Orthorhombic K2TaVO6 from first principles

K2TaVO6 was built from K2TaNbO6 (Pmm2; itself made from KNbO3 by substitution) by replacing Nb by V.

We optimised the atoms and lattice with plane-wave PBEsol, keeping the symmetry. For comparison we relaxed it with the machine-learned potential MACE-MPA-0.

Computing times, on virtual CPUs of a shared Intel Xeon (Granite Rapids) server
Method | k-points | One run
PBEsol | 8×4×8 | 2 min on 1 CPU
MACE-MPA-0 | n/a | under 1 s on 1 CPU
One run is the wall time to compute the 10-atom cell from scratch, at fixed geometry with those k-points, plus any analysis of its bands, orbitals and charges, which differs between methods.

The crystal is orthorhombic (Amm2). Its primitive cell in fractional coordinates:
a, b, c = 4.024, 7.592, 4.024 Å; α, β, γ = 90°, 90.73°, 90°
O 0.4886 0 0.0203
O 0.9828 0.2605 0.0302
O 0.9928 0 0.5245
O 0.4667 0.5 0.0102
O 0.9828 0.7395 0.0302
O 0.0028 0.5 0.5464
K 0.5109 0.2561 0.5021
K 0.5109 0.7439 0.5021
V 0.0542 0.5 0.9589
Ta 0.0075 0 0.0055

Ta has 6 O at 1.94 to 2.09 Å; V has 4 O at 1.67 to 1.86 Å.

Property | Method and value
Band gap (eV) | PBEsol gives 1.96
Formation energy (eV/atom) | PBEsol gives −2.518
Volume per atom (Å³) | PBEsol gives 12.29, MACE-MPA-0 gives 12.91
Bulk modulus (GPa) | MACE-MPA-0 gives 88
Harmonic-mean electron mass (m_e) | PBEsol gives 0.760

In PBEsol the gap is indirect; the valence edge is mainly O p; the conduction edge is mainly V d and Ta d.

At 0 K, MACE-MPA-0 finds no imaginary vibration in a supercell of 40 atoms.